Relaxed structures: YScF6

In YScF6, one Y atom in 4 was replaced by Ti or Zr. All runs used one cell of 32 atoms, in which the atoms and the lattice relaxed.

YScF6 (Fm-3m), relaxed in r2SCAN (VASP):
{"group": "Fm-3m", "cell": {"a": 8.392}, "sites": [["F", "24e", 0, 0, 0.259], ["Sc", "4b", 0, 0, 0.5], ["Y", "4a", 0, 0, 0]]}

Ti substituting for Y in YScF6 (Fm-3m), 1 in 4, spin-polarized, relaxed in r2SCAN (VASP):
{"group": "R-3", "cell": {"a": 11.41, "c": 14.189}, "sites": [["F", "18f", 0.0128, 0.7254, 0.2277], ["F", "18f", 0.0214, 0.7961, 0.739], ["F", "18f", 0.0302, 0.8722, 0.4178], ["F", "18f", 0.0787, 0.1677, 0.9217], ["Sc", "3b", 0, 0, 0.5], ["Sc", "9d", 0, 0.5, 0.5], ["Ti", "3a", 0, 0, 0], ["Y", "9e", 0, 0.5, 0]]}

Ti substituting for Y in YScF6 (Fm-3m), 1 in 4, spin-polarized, relaxed in PBEsol (VASP):
{"group": "R-3", "cell": {"a": 11.425, "c": 14.139}, "sites": [["F", "18f", 0.0123, 0.7295, 0.2283], ["F", "18f", 0.0217, 0.791, 0.7384], ["F", "18f", 0.0342, 0.8758, 0.4179], ["F", "18f", 0.0814, 0.166, 0.9206], ["Sc", "3b", 0, 0, 0.5], ["Sc", "9d", 0, 0.5, 0.5], ["Ti", "3a", 0, 0, 0], ["Y", "9e", 0, 0.5, 0]]}

Zr substituting for Y in YScF6 (Fm-3m), 1 in 4, spin-polarized, relaxed in r2SCAN (VASP):
{"group": "Pm-3m", "cell": {"a": 8.362}, "sites": [["F", "6e", 0, 0, 0.2514], ["F", "6f", 0.259, 0.5, 0.5], ["F", "12h", 0, 0.2411, 0.5], ["Sc", "1b", 0.5, 0.5, 0.5], ["Sc", "3d", 0, 0, 0.5], ["Y", "3c", 0, 0.5, 0.5], ["Zr", "1a", 0, 0, 0]]}

Zr substituting for Y in YScF6 (Fm-3m), 1 in 4, spin-polarized, relaxed in PBEsol (VASP):
{"group": "Pm-3m", "cell": {"a": 8.328}, "sites": [["F", "6e", 0, 0, 0.2504], ["F", "6f", 0.2589, 0.5, 0.5], ["F", "12h", 0, 0.2412, 0.5], ["Sc", "1b", 0.5, 0.5, 0.5], ["Sc", "3d", 0, 0, 0.5], ["Y", "3c", 0, 0.5, 0.5], ["Zr", "1a", 0, 0, 0]]}
